Relaxed structures: Ag2Cu7Al3

One point defect at a time was put into Ag2Cu7Al3: Al vacancy (next to 2 Ag and 10 Cu); Ag-on-Al antisite (next to 2 Ag and 10 Cu); Cu vacancy (site 2 of 4). The perfect cell has 36 atoms. Its lattice was held, and the atoms relaxed.

Ag2Cu7Al3 (Imm2), relaxed in PBEsol:
{"group": "Imm2", "cell": {"a": 3.663, "b": 11.072, "c": 7.655}, "sites": [["Ag", "2a", 0, 0, 0.4895], ["Ag", "2b", 0, 0.5, 0.2598], ["Al", "2a", 0, 0, 0.0119], ["Al", "4d", 0, 0.3249, 0.996], ["Cu", "2b", 0, 0.5, 0.7391], ["Cu", "4d", 0, 0.1706, 0.2459], ["Cu", "4d", 0, 0.1738, 0.7525], ["Cu", "4d", 0, 0.3309, 0.5054]]}

A neutral Al vacancy (next to 2 Ag and 10 Cu) in Ag2Cu7Al3 (Imm2), 36-atom cell, relaxed in r2SCAN:
{"group": "Imm2", "cell": {"a": 11.02, "b": 11.129, "c": 7.688}, "sites": [["Ag", "2a", 0, 0, 0.516], ["Ag", "2b", 0, 0.5, 0.7457], ["Ag", "4c", 0.1448, 0, 0.2226], ["Ag", "4c", 0.1813, 0.5, 0.0062], ["Al", "4c", 0.1751, 0.5, 0.4907], ["Al", "4d", 0, 0.3337, 0.0052], ["Al", "8e", 0.1608, 0.1809, 0.5039], ["Cu", "2b", 0, 0.5, 0.2554], ["Cu", "4c", 0.1524, 0, 0.7758], ["Cu", "4d", 0, 0.1805, 0.7533], ["Cu", "4d", 0, 0.1883, 0.2528], ["Cu", "4d", 0, 0.3424, 0.4937], ["Cu", "8e", 0.1611, 0.1749, 0.994], ["Cu", "8e", 0.1728, 0.3353, 0.2538], ["Cu", "8e", 0.1742, 0.3317, 0.747]]}

A neutral Al vacancy (next to 2 Ag and 10 Cu) in Ag2Cu7Al3 (Imm2), 36-atom cell, relaxed in PBEsol:
{"group": "Imm2", "cell": {"a": 10.988, "b": 11.072, "c": 7.655}, "sites": [["Ag", "2a", 0, 0, 0.5156], ["Ag", "2b", 0, 0.5, 0.7447], ["Ag", "4c", 0.1462, 0, 0.2241], ["Ag", "4c", 0.1798, 0.5, 0.0061], ["Al", "4c", 0.1745, 0.5, 0.4919], ["Al", "4d", 0, 0.3337, 0.0044], ["Al", "8e", 0.1619, 0.1795, 0.5032], ["Cu", "2b", 0, 0.5, 0.2562], ["Cu", "4c", 0.1533, 0, 0.7751], ["Cu", "4d", 0, 0.179, 0.7533], ["Cu", "4d", 0, 0.1868, 0.2518], ["Cu", "4d", 0, 0.3406, 0.4943], ["Cu", "8e", 0.1609, 0.1742, 0.9943], ["Cu", "8e", 0.1722, 0.3352, 0.2541], ["Cu", "8e", 0.1736, 0.3313, 0.7467]]}

A neutral Ag-on-Al antisite (next to 2 Ag and 10 Cu) in Ag2Cu7Al3 (Imm2), 36-atom cell, relaxed in r2SCAN:
{"group": "Imm2", "cell": {"a": 11.02, "b": 11.129, "c": 7.688}, "sites": [["Ag", "2a", 0, 0, 0.5117], ["Ag", "2a", 0, 0, 0.987], ["Ag", "2b", 0, 0.5, 0.7377], ["Ag", "4c", 0.1616, 0.5, 0.0111], ["Ag", "4c", 0.1705, 0, 0.2454], ["Al", "4c", 0.1673, 0.5, 0.4866], ["Al", "4d", 0, 0.3205, 0.0051], ["Al", "8e", 0.1675, 0.175, 0.5049], ["Cu", "2b", 0, 0.5, 0.2636], ["Cu", "4c", 0.1711, 0, 0.7542], ["Cu", "4d", 0, 0.1732, 0.7483], ["Cu", "4d", 0, 0.1734, 0.2523], ["Cu", "4d", 0, 0.3311, 0.4937], ["Cu", "8e", 0.1659, 0.3256, 0.748], ["Cu", "8e", 0.1659, 0.3285, 0.2541], ["Cu", "8e", 0.1702, 0.1701, 0.9946]]}

A neutral Ag-on-Al antisite (next to 2 Ag and 10 Cu) in Ag2Cu7Al3 (Imm2), 36-atom cell, relaxed in PBEsol:
{"group": "Imm2", "cell": {"a": 10.988, "b": 11.072, "c": 7.655}, "sites": [["Ag", "2a", 0, 0, 0.5111], ["Ag", "2a", 0, 0, 0.9879], ["Ag", "2b", 0, 0.5, 0.738], ["Ag", "4c", 0.1622, 0.5, 0.0109], ["Ag", "4c", 0.1705, 0, 0.2453], ["Al", "4c", 0.1672, 0.5, 0.4877], ["Al", "4d", 0, 0.3215, 0.0046], ["Al", "8e", 0.1676, 0.1742, 0.5044], ["Cu", "2b", 0, 0.5, 0.2633], ["Cu", "4c", 0.1707, 0, 0.7547], ["Cu", "4d", 0, 0.1724, 0.7489], ["Cu", "4d", 0, 0.1727, 0.2511], ["Cu", "4d", 0, 0.3305, 0.4939], ["Cu", "8e", 0.1657, 0.3257, 0.7478], ["Cu", "8e", 0.1658, 0.3288, 0.2543], ["Cu", "8e", 0.17, 0.1701, 0.995]]}

A neutral Cu vacancy (site 2 of 4) in Ag2Cu7Al3 (Imm2), 36-atom cell, relaxed in r2SCAN:
35
Lattice="0 0 -7.6878 5.51 5.5644 3.8439 5.51 -5.5644 3.8439" pbc="T T T"
Cu 1.762 0.099 -5.804
Ag 3.673 0.401 -4.044
Al 2.079 -1.848 -3.855
Al 5.268 -1.848 -3.855
Al 5.548 5.455 -3.764
Cu 3.673 3.32 -3.561
Cu 5.758 3.549 -1.991
Cu 5.288 -3.753 -1.948
Cu 3.673 -1.806 -1.855
Cu 7.553 1.829 -1.866
Cu 6.975 -1.875 -1.836
Ag 1.997 0.316 -1.849
Ag 5.35 0.316 -1.849
Al 3.673 3.066 -0.759
Al 7.023 -3.595 -0.11
Cu 9.183 1.741 0.028
Ag 5.41 5.322 -0.034
Cu 2.046 -1.748 0.057
Cu 5.3 -1.748 0.057
Al 7.309 -0.109 0.08
Cu 5.726 2.016 0.153
Al 3.673 0.28 0.256
Cu 9.183 -0.222 1.784
Cu 3.673 2.335 1.768
Cu 7.099 -2.016 1.853
Cu 3.673 -1.783 1.904
Cu 5.585 0.099 1.884
Cu 7.569 1.812 1.896
Cu 5.304 -3.736 1.978
Cu 5.881 3.689 2.008
Al 5.834 1.969 3.734
Ag 7.446 -0.243 3.81
Al 9.183 1.85 3.853
Cu 7.13 -3.548 3.997
Ag 9.183 -0.389 5.942

A neutral Cu vacancy (site 2 of 4) in Ag2Cu7Al3 (Imm2), 36-atom cell, relaxed in PBEsol:
35
Lattice="0 0 -7.6552 5.4939 5.5359 3.8276 5.4939 -5.5359 3.8276" pbc="T T T"
Cu 1.759 0.091 -5.784
Ag 3.663 0.377 -4.024
Al 2.055 -1.835 -3.838
Al 5.271 -1.835 -3.838
Al 5.527 5.437 -3.757
Cu 3.663 3.321 -3.553
Cu 5.731 3.539 -1.982
Cu 5.286 -3.729 -1.935
Cu 7.512 1.816 -1.858
Cu 6.974 -1.865 -1.831
Cu 3.663 -1.804 -1.85
Ag 1.998 0.302 -1.838
Ag 5.327 0.302 -1.838
Al 3.663 3.086 -0.734
Al 7.031 -3.587 -0.104
Cu 9.157 1.746 0.027
Ag 5.403 5.31 -0.033
Cu 2.025 -1.752 0.053
Cu 5.3 -1.752 0.053
Al 7.292 -0.099 0.071
Cu 5.698 1.998 0.149
Al 3.663 0.263 0.249
Cu 7.088 -1.997 1.846
Cu 9.157 -0.203 1.782
Cu 3.663 2.313 1.766
Cu 3.663 -1.788 1.897
Cu 5.566 0.091 1.872
Cu 7.533 1.807 1.893
Cu 5.307 -3.72 1.969
Cu 5.846 3.671 1.997
Al 5.789 1.949 3.724
Ag 7.417 -0.226 3.794
Al 9.157 1.834 3.843
Cu 7.121 -3.538 3.977
Ag 9.157 -0.374 5.906
